Relaxed structures: K2PbZrTe4

In K2PbZrTe4, every Zr atom was replaced by Ti or Hf. Each began in the structure of K2PbZrTe4, and the atoms and the lattice relaxed within its symmetry.

K2PbZrTe4 (P2/m), relaxed in TPSSh (VASP):
{"group": "P2/m", "cell": {"a": 7.932, "b": 4.404, "c": 8.519, "beta": 106.38}, "sites": [["K", "1a", 0, 0, 0], ["K", "1e", 0.5, 0.5, 0], ["Pb", "1f", 0, 0.5, 0.5], ["Te", "2m", 0.265, 0, 0.7071], ["Te", "2n", 0.2888, 0.5, 0.3018], ["Zr", "1g", 0.5, 0, 0.5]]}

K2PbZrTe4 (P2/m), relaxed in AM05 (SIESTA):
{"group": "P2/m", "cell": {"a": 7.902, "b": 4.387, "c": 8.441, "beta": 106.51}, "sites": [["K", "1a", 0, 0, 0], ["K", "1e", 0.5, 0.5, 0], ["Pb", "1f", 0, 0.5, 0.5], ["Te", "2m", 0.2651, 0, 0.7082], ["Te", "2n", 0.2881, 0.5, 0.3008], ["Zr", "1g", 0.5, 0, 0.5]]}

K2PbTiTe4 (P2/m), relaxed in PBEsol (our DFT code):
{"group": "P2/m", "cell": {"a": 7.749, "b": 4.253, "c": 8.322, "beta": 106.09}, "sites": [["K", "1a", 0, 0, 0], ["K", "1e", 0.5, 0.5, 0], ["Pb", "1f", 0, 0.5, 0.5], ["Te", "2m", 0.2711, 0, 0.7027], ["Te", "2n", 0.2969, 0.5, 0.3091], ["Ti", "1g", 0.5, 0, 0.5]]}

K2PbTiTe4 (P2/m), relaxed in HSE06 (our DFT code):
{"group": "P2/m", "cell": {"a": 7.836, "b": 4.324, "c": 8.426, "beta": 106.21}, "sites": [["K", "1a", 0, 0, 0], ["K", "1e", 0.5, 0.5, 0], ["Pb", "1f", 0, 0.5, 0.5], ["Te", "2m", 0.2731, 0, 0.7007], ["Te", "2n", 0.2996, 0.5, 0.3111], ["Ti", "1g", 0.5, 0, 0.5]]}

K2PbHfTe4 (P2/m), relaxed in PBEsol (our DFT code):
{"group": "P2/m", "cell": {"a": 7.837, "b": 4.336, "c": 8.356, "beta": 106.41}, "sites": [["Hf", "1g", 0.5, 0, 0.5], ["K", "1a", 0, 0, 0], ["K", "1e", 0.5, 0.5, 0], ["Pb", "1f", 0, 0.5, 0.5], ["Te", "2m", 0.2659, 0, 0.7085], ["Te", "2n", 0.2894, 0.5, 0.3014]]}

K2PbHfTe4 (P2/m), relaxed in TPSSh (VASP):
{"group": "P2/m", "cell": {"a": 7.927, "b": 4.382, "c": 8.514, "beta": 106.25}, "sites": [["Hf", "1g", 0.5, 0, 0.5], ["K", "1a", 0, 0, 0], ["K", "1e", 0.5, 0.5, 0], ["Pb", "1f", 0, 0.5, 0.5], ["Te", "2m", 0.2674, 0, 0.7063], ["Te", "2n", 0.2914, 0.5, 0.3036]]}

K2PbHfTe4 (P2/m), relaxed in AM05 (SIESTA):
{"group": "P2/m", "cell": {"a": 7.892, "b": 4.358, "c": 8.436, "beta": 106.29}, "sites": [["Hf", "1g", 0.5, 0, 0.5], ["K", "1a", 0, 0, 0], ["K", "1e", 0.5, 0.5, 0], ["Pb", "1f", 0, 0.5, 0.5], ["Te", "2m", 0.2673, 0, 0.7074], ["Te", "2n", 0.2908, 0.5, 0.3027]]}
